Monoclinic Ag2SiTe3 from first principles

This crystal was derived from Ag2SiS3 (C2/c) by replacing S by Te.

HSE06: hybrid DFT (our DFT code), gave the structure
r2SCAN: meta-GGA DFT (our DFT code), relaxed for itself
PET-OMat-S: machine-learned potential, relaxed for itself
HISS: hybrid DFT (our DFT code), at the HSE06 geometry

Computing times, on virtual CPUs of a shared AMD EPYC server
Method | k-points | One run
HSE06 (our DFT code) | 4×4×4 | 77 s on 6 CPUs
HSE06 (VASP) | 2×2×2 | not given
r2SCAN (our DFT code) | 4×4×4 | 95 s on 1 CPU
HISS (our DFT code) | 2×2×2 | 87 s on 1 CPU
PET-OMat-S | n/a | under 1 s on 1 CPU
One run is the wall time to compute the 12-atom cell from scratch, at fixed geometry with those k-points, plus any analysis of its bands, orbitals and charges, which differs between methods. Semilocal runs correct the energies, forces and stresses of HSE06 (VASP) for a coarse k-mesh, and a single run's time leaves them out.

A machine-learned potential finds that this structure, once disturbed, distorts and gains at least 69 meV per atom. Spin-orbit coupling is left out of the properties listed below, though the crystal holds Te. HISS is a doubly range-separated hybrid on PBE, with exact exchange only at middle range.

The crystal is monoclinic, C2/c (No. 15), with a = 12.541 Å, b = 8.127 Å, c = 7.617 Å, β = 97.8°. Its sites are Si 4e (0, 0.425, 1/4); Te 4e (0, 0.112, 1/4), 8f (0.3685, 0.079, 0.029); Ag 8f (0.1478, 0.051, 0.002). Si has 5 Te at 2.52 to 2.86 Å; Ag has 4 Te at 2.76 to 3.02 Å.

At 0 K, PBEsol in our DFT code finds it unstable, with imaginary vibration at the zone centre (down to 32i cm⁻¹).

Property | HSE06 | r2SCAN | PET-OMat-S | HISS
Band gap (eV) | 0.56 | 0.16 | n/a | 0.90
Formation energy (eV/atom) | −0.033 | 0.043 | 0.029 | n/a
Volume per atom (Å³) | 32.04 | 31.92 | 32.66 | n/a
Highest TO phonon at Γ (cm⁻¹) | n/a | n/a | 344 | n/a

In HSE06 the gap is nearly direct; the valence edge is mainly Te p; the conduction edge is mainly Te s, Te p, Si s and Ag s.